Relaxed structures: Ir

Films of Ir with (111) faces were cut to different thicknesses. Each has the bulk's composition, and bare surfaces. The in-plane lattice was held at the bulk's, and all atoms relaxed.

The (111) surface of Ir (Fm-3m), 4.5 Å film, relaxed in PBE (VASP):
2
Lattice="2.7389 0 0 -1.3695 2.372 0 0 0 15.2357" pbc="T T F"
Ir 0 1.581 6.541
Ir 1.369 0.791 8.695

The (111) surface of Ir (Fm-3m), 6.7 Å film, relaxed in PBE (VASP):
3
Lattice="2.7389 0 0 -1.3695 2.372 0 0 0 17.4714" pbc="T T F"
Ir 0 1.581 6.562
Ir 1.369 0.791 8.736
Ir 0 0 10.909

The (111) surface of Ir (Fm-3m), 8.9 Å film, relaxed in PBE (VASP):
4
Lattice="2.7389 0 0 -1.3695 2.372 0 0 0 19.7072" pbc="T T F"
Ir 0 1.581 6.556
Ir 1.369 0.791 8.749
Ir 0 0 10.958
Ir 0 1.581 13.152

The (111) surface of Ir (Fm-3m), 11.2 Å film, relaxed in PBE (VASP):
5
Lattice="2.7389 0 0 -1.3695 2.372 0 0 0 21.9429" pbc="T T F"
Ir 0 1.581 6.553
Ir 1.369 0.791 8.741
Ir 0 0 10.971
Ir 0 1.581 13.202
Ir 1.369 0.791 15.39
